Relaxed structures from a DFT study of O on P's site in GaP (F-43m)

They can include metastable forms, forms that only their symmetry keeps from distorting, and reference structures, such as a clean host or a free molecule. Many lattices were held, and may come from another functional.

A supercell with the defect (32 Ga, 1 O and 31 P atoms, charge -1), relaxed in r2SCAN:
64
Lattice="0 10.9335 0 -10.9335 0 0 0 0 10.9335" pbc="T T T"
Ga -2.718 2.728 0.001
Ga -5.486 5.443 0.011
Ga 0.001 5.447 0.001
Ga -8.201 8.211 0.001
Ga -2.714 8.215 0.012
Ga -5.482 10.93 0.001
Ga -10.786 0.144 0.148
Ga -8.348 2.581 0.148
O -9.567 1.362 1.366
P -4.1 1.362 1.367
P -6.876 4.053 1.354
P -1.324 4.053 1.38
P -9.567 6.829 1.367
P -4.1 6.829 1.367
P -6.876 9.605 1.38
P -1.324 9.605 1.354
Ga -8.348 0.144 2.586
Ga -10.786 2.582 2.586
Ga -5.482 2.728 2.733
Ga -8.201 5.447 2.733
Ga -2.714 5.443 2.722
Ga -5.486 8.215 2.722
Ga 0.001 8.211 2.733
Ga -2.718 10.93 2.732
P -6.876 1.349 4.058
P -1.324 1.375 4.058
P -9.58 4.053 4.058
P -4.098 4.091 4.095
P -6.838 6.831 4.095
P -1.362 6.827 4.095
P -9.554 9.605 4.058
P -4.103 9.567 4.095
Ga -5.486 0.007 5.448
Ga -2.714 2.718 5.448
Ga -10.922 5.443 5.448
Ga -8.212 8.215 5.448
Ga -8.201 2.728 5.452
Ga -5.469 5.46 5.464
Ga -2.731 8.199 5.464
Ga 0.001 10.93 5.452
P -9.567 1.362 6.834
P -4.1 1.362 6.834
P -6.838 4.091 6.836
P -1.362 4.091 6.831
P -9.567 6.829 6.834
P -4.1 6.829 6.834
P -6.838 9.567 6.831
P -1.362 9.567 6.836
Ga -2.714 0.007 8.219
Ga -5.486 2.718 8.22
Ga 0.001 2.728 8.215
Ga -8.211 5.443 8.22
Ga -2.731 5.46 8.203
Ga -10.922 8.215 8.219
Ga -5.469 8.198 8.203
Ga -8.201 10.93 8.215
P -1.324 1.349 9.609
P -6.876 1.375 9.609
P -9.554 4.053 9.609
P -4.102 4.091 9.572
P -6.838 6.827 9.572
P -1.362 6.832 9.572
P -9.58 9.605 9.609
P -4.098 9.567 9.572

A supercell with the defect (108 Ga, 1 O and 107 P atoms, charge -1), relaxed in r2SCAN:
216
Lattice="0 16.4002 0 -16.4002 0 0 0 0 16.4002" pbc="T T T"
Ga -10.956 0 0
Ga -5.461 0.004 0.004
Ga -8.206 2.729 0.004
Ga -2.711 2.733 0
Ga -10.965 5.435 0.012
Ga 0 5.444 0
Ga -5.462 5.463 0.001
Ga -13.671 8.194 0.004
Ga -8.206 8.194 0.005
Ga -2.73 8.196 0.001
Ga -16.396 10.939 0.004
Ga -10.937 10.938 0.001
Ga -5.461 10.94 0.005
Ga -13.667 13.689 0
Ga -8.204 13.67 0.001
Ga -2.701 13.699 0.012
Ga -16.248 0.152 0.152
Ga -13.819 2.582 0.152
O -15.033 1.367 1.367
P -9.577 1.367 1.367
P -4.09 1.367 1.367
P -12.347 4.053 1.354
P -6.833 4.098 1.367
P -1.319 4.053 1.379
P -15.033 6.823 1.367
P -9.579 6.821 1.365
P -4.088 6.821 1.369
P -12.302 9.567 1.367
P -6.833 9.567 1.367
P -1.364 9.567 1.367
P -15.033 12.31 1.367
P -9.579 12.313 1.369
P -4.088 12.313 1.365
P -6.833 15.036 1.367
P -12.347 15.081 1.379
P -1.319 15.081 1.354
Ga -13.819 0.152 2.582
Ga -16.248 2.582 2.582
Ga -8.206 0.004 2.729
Ga -2.711 0 2.733
Ga -10.956 2.733 2.733
Ga -5.461 2.729 2.729
Ga -13.667 5.444 2.733
Ga -2.701 5.435 2.722
Ga -8.204 5.463 2.732
Ga -16.396 8.194 2.729
Ga -10.937 8.196 2.732
Ga -5.461 8.194 2.728
Ga -13.671 10.939 2.729
Ga -8.206 10.94 2.728
Ga -2.73 10.938 2.732
Ga -10.965 13.699 2.722
Ga -5.462 13.67 2.732
Ga 0 13.689 2.733
P -12.347 1.354 4.053
P -6.833 1.367 4.098
P -1.319 1.379 4.053
P -15.046 4.053 4.053
P -9.573 4.096 4.096
P -4.09 4.094 4.094
P -12.304 6.827 4.096
P -6.832 6.83 4.098
P -1.361 6.824 4.094
P -15.033 9.567 4.098
P -9.57 9.568 4.098
P -4.097 9.565 4.098
P -12.306 12.31 4.094
P -6.835 12.303 4.098
P -1.363 12.306 4.096
P -9.577 15.039 4.094
P -4.094 15.037 4.096
P -15.021 15.081 4.053
Ga -10.965 0.012 5.435
Ga 0 0 5.444
Ga -13.667 2.733 5.444
Ga -2.701 2.722 5.435
Ga -16.389 5.435 5.435
Ga -13.678 13.699 5.435
Ga -5.462 0.001 5.463
Ga -8.204 2.732 5.463
Ga -10.936 5.464 5.464
Ga -5.46 5.461 5.461
Ga -13.668 8.196 5.463
Ga -8.201 8.199 5.463
Ga -2.727 8.194 5.461
Ga -10.94 10.94 5.461
Ga -5.466 10.934 5.463
Ga 0.001 10.938 5.463
Ga -8.206 13.673 5.461
Ga -2.731 13.669 5.464
P -15.033 1.367 6.823
P -9.579 1.365 6.821
P -4.088 1.369 6.821
P -12.304 4.096 6.827
P -6.832 4.098 6.83
P -1.361 4.094 6.823
P -15.035 6.821 6.821
P -9.568 6.833 6.833
P -4.097 6.831 6.831
P -12.303 9.568 6.83
P -6.833 9.567 6.832
P -1.364 9.565 6.83
P -15.032 12.313 6.821
P -9.569 12.303 6.831
P -4.099 12.301 6.833
P -12.306 15.039 6.823
P -6.835 15.036 6.83
P -1.363 15.037 6.827
Ga -13.671 0.004 8.194
Ga -8.206 0.005 8.194
Ga -2.73 0.001 8.196
Ga -16.396 2.729 8.194
Ga -10.937 2.732 8.196
Ga -5.461 2.728 8.194
Ga -13.668 5.463 8.196
Ga -8.201 5.463 8.199
Ga -2.727 5.461 8.194
Ga -16.395 8.194 8.194
Ga -10.937 8.199 8.199
Ga -5.465 8.198 8.198
Ga -13.672 10.94 8.194
Ga -8.202 10.935 8.198
Ga -2.73 10.934 8.199
Ga -10.94 13.673 8.194
Ga -5.466 13.67 8.199
Ga 0.001 13.67 8.196
P -12.302 1.367 9.567
P -6.833 1.367 9.567
P -1.364 1.367 9.567
P -15.033 4.098 9.567
P -9.57 4.098 9.568
P -4.097 4.098 9.565
P -12.303 6.83 9.568
P -6.833 6.832 9.567
P -1.364 6.83 9.565
P -15.033 9.567 9.567
P -9.568 9.567 9.567
P -4.099 9.567 9.567
P -12.303 12.303 9.565
P -6.833 12.301 9.567
P -1.364 12.303 9.568
P -15.033 15.036 9.567
P -9.57 15.036 9.565
P -4.097 15.036 9.568
Ga -16.396 0.004 10.939
Ga -10.937 0.001 10.938
Ga -5.461 0.005 10.94
Ga -13.671 2.729 10.939
Ga -8.206 2.728 10.94
Ga -2.73 2.732 10.938
Ga -10.94 5.461 10.94
Ga -5.466 5.463 10.934
Ga 0.001 5.463 10.938
Ga -13.672 8.194 10.94
Ga -8.202 8.198 10.935
Ga -2.73 8.199 10.934
Ga -16.395 10.94 10.94
Ga -10.937 10.934 10.934
Ga -5.465 10.935 10.935
Ga -13.668 13.67 10.938
Ga -8.201 13.67 10.934
Ga -2.727 13.673 10.94
P -15.033 1.367 12.31
P -9.579 1.369 12.313
P -4.088 1.365 12.313
P -12.306 4.094 12.31
P -6.835 4.098 12.303
P -1.363 4.096 12.306
P -15.032 6.821 12.313
P -9.569 6.831 12.303
P -4.099 6.833 12.301
P -12.303 9.565 12.303
P -6.833 9.567 12.301
P -1.364 9.568 12.303
P -15.035 12.313 12.313
P -9.568 12.301 12.301
P -4.097 12.303 12.303
P -12.304 15.037 12.306
P -6.832 15.036 12.303
P -1.361 15.039 12.31
Ga -13.667 0 13.689
Ga -8.204 0.001 13.67
Ga -2.701 0.012 13.699
Ga -10.965 2.722 13.699
Ga -5.462 2.732 13.67
Ga 0 2.733 13.689
Ga -13.678 5.435 13.699
Ga -8.206 5.461 13.673
Ga -2.731 5.464 13.669
Ga -10.94 8.194 13.673
Ga -5.466 8.199 13.67
Ga 0.001 8.196 13.67
Ga -13.668 10.938 13.67
Ga -8.201 10.934 13.67
Ga -2.727 10.94 13.673
Ga -16.389 13.699 13.699
Ga -10.936 13.669 13.669
Ga -5.46 13.673 13.673
P -6.833 1.367 15.036
P -9.577 4.094 15.039
P -4.094 4.096 15.037
P -12.306 6.824 15.039
P -6.835 6.83 15.036
P -1.363 6.827 15.037
P -15.033 9.567 15.036
P -9.57 9.565 15.036
P -4.097 9.568 15.036
P -12.304 12.306 15.037
P -6.832 12.303 15.036
P -1.361 12.31 15.039
P -9.573 15.037 15.037
P -4.09 15.039 15.039
P -12.347 1.379 15.081
P -1.319 1.354 15.081
P -15.021 4.053 15.081
P -15.046 15.081 15.081

A supercell with the defect (32 Ga, 1 O and 31 P atoms, charge -1), relaxed in HSE06 with r2SCAN's correction to the forces for the k-mesh:
64
Lattice="0 10.9251 0 -10.9251 0 0 0 0 10.9251" pbc="T T T"
Ga -5.479 0.001 0.001
Ga -2.715 2.73 0.001
Ga -10.923 5.446 0.001
Ga -5.482 5.443 0.012
Ga -8.195 8.21 0.001
Ga -2.713 8.213 0.012
Ga -10.778 0.147 0.149
Ga -8.345 2.58 0.151
O -9.562 1.363 1.368
P -4.096 1.367 1.365
P -6.87 4.054 1.35
P -1.322 4.056 1.379
P -9.558 6.829 1.365
P -4.096 6.829 1.365
P -6.869 9.603 1.379
P -1.323 9.602 1.351
Ga -8.343 0.147 2.585
Ga -10.778 2.583 2.585
Ga -2.716 0.001 2.73
Ga -5.479 2.73 2.73
Ga -8.195 5.446 2.73
Ga -2.713 5.442 2.721
Ga -10.924 8.209 2.73
Ga -5.483 8.212 2.721
P -6.869 1.352 4.054
P -1.323 1.38 4.054
P -9.572 4.056 4.054
P -4.094 4.092 4.092
P -6.833 6.831 4.092
P -1.36 6.827 4.091
P -9.545 9.602 4.054
P -4.099 9.565 4.091
Ga -10.924 0.001 5.447
Ga -5.483 0.01 5.444
Ga -8.195 2.73 5.447
Ga -2.712 2.719 5.444
Ga -10.915 5.442 5.444
Ga -8.206 8.212 5.444
Ga -5.466 5.46 5.46
Ga -2.729 8.196 5.46
P -9.558 1.367 6.827
P -4.096 1.366 6.827
P -6.832 4.093 6.83
P -1.361 4.092 6.826
P -9.559 6.829 6.827
P -4.096 6.829 6.828
P -6.833 9.564 6.826
P -1.36 9.565 6.83
Ga -8.195 0.001 8.21
Ga -2.713 0.01 8.214
Ga -10.924 2.73 8.21
Ga -5.482 2.719 8.214
Ga -8.206 5.443 8.214
Ga -2.729 5.46 8.197
Ga -10.915 8.212 8.214
Ga -5.465 8.196 8.197
P -6.871 1.381 9.602
P -1.322 1.352 9.601
P -9.544 4.055 9.602
P -4.098 4.093 9.564
P -6.832 6.827 9.564
P -1.361 6.831 9.564
P -9.572 9.603 9.601
P -4.094 9.564 9.564

A supercell with the defect (32 Ga, 1 O and 31 P atoms, charge -1), relaxed in PBEsol with r2SCAN's correction to the forces for the k-mesh:
64
Lattice="0 10.9486 0 -10.9486 0 0 0 0 10.9486" pbc="T T T"
Ga -5.491 0 0.002
Ga -2.722 2.736 0.002
Ga -5.495 5.454 0.012
Ga 0 5.458 0.002
Ga -8.213 8.227 0.002
Ga -2.718 8.23 0.012
Ga -10.799 0.15 0.151
Ga -8.363 2.586 0.151
O -9.579 1.369 1.368
P -4.105 1.369 1.368
P -6.887 4.062 1.352
P -1.323 4.062 1.384
P -9.579 6.844 1.368
P -4.105 6.844 1.368
P -6.887 9.625 1.384
P -1.323 9.625 1.352
Ga -8.363 0.15 2.587
Ga -10.799 2.586 2.587
Ga -2.722 0 2.737
Ga -5.491 2.736 2.737
Ga -8.213 5.458 2.737
Ga -2.718 5.454 2.726
Ga -5.495 8.23 2.726
Ga 0 8.227 2.737
P -6.887 1.353 4.061
P -1.323 1.385 4.061
P -9.595 4.062 4.061
P -4.103 4.101 4.1
P -6.847 6.846 4.1
P -1.363 6.841 4.1
P -9.563 9.625 4.061
P -4.107 9.586 4.1
Ga -5.495 0.011 5.455
Ga 0 0 5.459
Ga -8.213 2.736 5.459
Ga -2.718 2.725 5.455
Ga -10.938 5.454 5.455
Ga -5.478 5.471 5.472
Ga -8.224 8.23 5.455
Ga -2.735 8.214 5.472
P -9.579 1.369 6.842
P -4.105 1.369 6.842
P -6.847 4.101 6.845
P -1.363 4.101 6.84
P -9.579 6.844 6.842
P -4.105 6.844 6.842
P -6.847 9.586 6.84
P -1.363 9.586 6.845
Ga -8.213 0 8.228
Ga -2.718 0.011 8.232
Ga -5.495 2.725 8.232
Ga 0 2.736 8.228
Ga -8.224 5.454 8.232
Ga -2.735 5.471 8.215
Ga -10.938 8.23 8.232
Ga -5.478 8.214 8.215
P -6.887 1.385 9.624
P -1.323 1.353 9.624
P -9.563 4.062 9.624
P -4.107 4.101 9.585
P -6.847 6.841 9.585
P -1.363 6.846 9.585
P -9.595 9.625 9.624
P -4.103 9.586 9.585
